Crystal record: MgSn4N5 (Immm)

This crystal was built from MgTi4N5 (Immm) by replacing Ti by Sn.

r2SCAN: meta-GGA DFT (our DFT code), gave the structure
HSE06: hybrid DFT (our DFT code), relaxed for itself
PBEsol: plane-wave DFT (our DFT code), relaxed for itself

Computing times, on virtual CPUs of a shared AMD EPYC server
Method | k-points | One run
r2SCAN (our DFT code) | 10×10×10 | 2.1 min on 1 CPU
PBEsol (our DFT code) | 10×10×10 | 96 s on 1 CPU
MS-PBEl (VASP) | 10×10×10 | not given
r2SCAN+SOC (our DFT code) | 10×10×10 | 1.9 min on 4 CPUs
HSE06 (our DFT code) | 10×10×10 | 65 s on 16 CPUs
One run is the wall time to compute the 10-atom cell from scratch, at fixed geometry with those k-points, plus any analysis of its bands, orbitals and charges, which differs between methods.

A machine-learned potential finds that this structure, once disturbed, distorts and gains at least 79 meV per atom. HSE06 tends to make a metal's bands too wide and its moments too large, so a GGA is often nearer to measurement. The density of states is a broadened average over interpolated bands, and can be 20% or more from the value at the Fermi level itself.

The crystal is orthorhombic (Immm). Its primitive cell in extended XYZ format, in Å:
10
Lattice="-3.2957 0 0 0 4.6528 0 1.6479 -2.3264 -8.6494" pbc="T T T"
N 0 2.326 0
N 0 2.326 -6.874
N -1.648 0 -1.775
N 0 2.326 -3.804
N -1.648 0 -4.845
Mg 0 0 0
Sn -1.648 2.326 -5.235
Sn 0 0 -3.414
Sn -1.648 2.326 -1.606
Sn 0 0 -7.043

At 0 K, PBEsol finds no imaginary vibration at the zone centre, though the machine-learned potential PET-MAD-S 1.6 finds it unstable, with imaginary vibration in a supercell of 80 atoms (down to 315i cm⁻¹). In r2SCAN it is unstable against its elements.

Property | Method and value
Formation energy (eV/atom) | r2SCAN gives 0.250, HSE06 gives 0.417, PBEsol gives 0.163
Volume per atom (Å³) | r2SCAN gives 13.26, HSE06 gives 13.14, PBEsol gives 13.16
Bulk modulus (GPa) | r2SCAN gives 142, PBEsol gives 142
Density of states at E_F (states/eV per atom) | r2SCAN gives 0.15, HSE06 gives 0.13, PBEsol gives 0.18
Shear modulus (GPa) | r2SCAN gives 66, PBEsol gives 66
Debye temperature from elasticity (K) | r2SCAN gives 426, PBEsol gives 428

It has no band gap in r2SCAN, and the states at the Fermi level are mainly N p and Sn s. It has none in HSE06 either.